Relaxed structures: ScIn2GaO6

In ScIn2GaO6, a fraction x of the In atoms was replaced by Al. Every composition used one cell of 10 atoms with 2 of these sites, and the atoms and the lattice relaxed.

ScIn2GaO6 (R3), relaxed in LDA (Quantum ESPRESSO):
{"group": "R3", "cell": {"a": 5.286, "c": 13.992}, "sites": [["Ga", "3a", 0, 0, 0.6463], ["In", "3a", 0, 0, 0.1418], ["In", "3a", 0, 0, 0.3569], ["O", "9b", 0.0028, 0.2845, 0.7479], ["O", "9b", 0.0097, 0.6488, 0.9176], ["Sc", "3a", 0, 0, 0.8586]]}

ScIn2GaO6 (R3), relaxed in vdW-DF (SIESTA):
{"group": "R3", "cell": {"a": 5.493, "c": 14.542}, "sites": [["Ga", "3a", 0, 0, 0.6439], ["In", "3a", 0, 0, 0.1399], ["In", "3a", 0, 0, 0.3572], ["O", "9b", 0.0006, 0.2819, 0.7489], ["O", "9b", 0.0099, 0.6539, 0.918], ["Sc", "3a", 0, 0, 0.8582]]}

ScAlInGaO6 (R3), relaxed in vdW-DF (SIESTA):
{"group": "R3", "cell": {"a": 5.251, "c": 14.237}, "sites": [["Al", "3a", 0, 0, 0.3469], ["Ga", "3a", 0, 0, 0.6466], ["In", "3a", 0, 0, 0.1311], ["O", "9b", 0.0001, 0.7007, 0.2581], ["O", "9b", 0.0564, 0.3431, 0.4142], ["Sc", "3a", 0, 0, 0.8584]]}

ScAl2GaO6 (R3), relaxed in PBEsol (VASP):
{"group": "R3", "cell": {"a": 4.987, "c": 13.353}, "sites": [["Al", "3a", 0, 0, 0.6482], ["Al", "3a", 0, 0, 0.8543], ["Ga", "3a", 0, 0, 0.353], ["O", "9b", 0.0132, 0.3429, 0.9184], ["O", "9b", 0.0575, 0.6871, 0.416], ["Sc", "3a", 0, 0, 0.1412]]}

ScAl2GaO6 (R3), relaxed in LDA (Quantum ESPRESSO):
{"group": "R3", "cell": {"a": 4.943, "c": 13.229}, "sites": [["Al", "3a", 0, 0, 0.1458], ["Al", "3a", 0, 0, 0.3518], ["Ga", "3a", 0, 0, 0.6472], ["O", "9b", 0.0035, 0.3232, 0.7483], ["O", "9b", 0.0201, 0.7237, 0.2506], ["Sc", "3a", 0, 0, 0.8586]]}

ScAl2GaO6 (R3), relaxed in vdW-DF (SIESTA):
{"group": "R3", "cell": {"a": 5.092, "c": 13.589}, "sites": [["Al", "3a", 0, 0, 0.6469], ["Al", "3a", 0, 0, 0.8559], ["Ga", "3a", 0, 0, 0.3562], ["O", "9b", 0.0106, 0.3417, 0.9175], ["O", "9b", 0.0548, 0.6817, 0.4155], ["Sc", "3a", 0, 0, 0.1419]]}
